Relaxed structures: Mo5B6

Biaxial strain was applied to Mo5B6 in the (010) plane. Positive strain is tensile. The atoms and the rest of the lattice relaxed, so that the only stress is the imposed one.

Mo5B6 (Cmmm), +1% biaxial strain in the (010) plane, relaxed in PBEsol:
{"group": "Cmmm", "cell": {"a": 3.097, "b": 22.118, "c": 3.164}, "sites": [["B", "4i", 0, 0.2731, 0], ["B", "4j", 0, 0.0838, 0.5], ["B", "4j", 0, 0.4596, 0.5], ["Mo", "2a", 0, 0, 0], ["Mo", "4i", 0, 0.3853, 0], ["Mo", "4j", 0, 0.1956, 0.5]]}

Mo5B6 (Cmmm), +2% biaxial strain in the (010) plane, relaxed in PBEsol:
{"group": "Cmmm", "cell": {"a": 3.127, "b": 21.957, "c": 3.195}, "sites": [["B", "4i", 0, 0.2733, 0], ["B", "4j", 0, 0.0839, 0.5], ["B", "4j", 0, 0.4596, 0.5], ["Mo", "2a", 0, 0, 0], ["Mo", "4i", 0, 0.3853, 0], ["Mo", "4j", 0, 0.1957, 0.5]]}

Mo5B6 (Cmmm), +3% biaxial strain in the (010) plane, relaxed in PBEsol:
{"group": "Cmmm", "cell": {"a": 3.158, "b": 21.804, "c": 3.226}, "sites": [["B", "4i", 0, 0.2735, 0], ["B", "4j", 0, 0.0841, 0.5], ["B", "4j", 0, 0.4595, 0.5], ["Mo", "2a", 0, 0, 0], ["Mo", "4i", 0, 0.3853, 0], ["Mo", "4j", 0, 0.1957, 0.5]]}

Mo5B6 (Cmmm), +3% biaxial strain in the (010) plane, relaxed in r2SCAN:
{"group": "Cmmm", "cell": {"a": 3.17, "b": 21.902, "c": 3.241}, "sites": [["B", "4i", 0, 0.2734, 0], ["B", "4j", 0, 0.0839, 0.5], ["B", "4j", 0, 0.4596, 0.5], ["Mo", "2a", 0, 0, 0], ["Mo", "4i", 0, 0.3854, 0], ["Mo", "4j", 0, 0.1958, 0.5]]}

Mo5B6 (Cmmm), +3% biaxial strain in the (010) plane, other dimensions held, relaxed in PBEsol:
{"group": "Cmmm", "cell": {"a": 3.158, "b": 22.277, "c": 3.226}, "sites": [["B", "4i", 0, 0.2732, 0], ["B", "4j", 0, 0.0839, 0.5], ["B", "4j", 0, 0.4596, 0.5], ["Mo", "2a", 0, 0, 0], ["Mo", "4i", 0, 0.3855, 0], ["Mo", "4j", 0, 0.1959, 0.5]]}
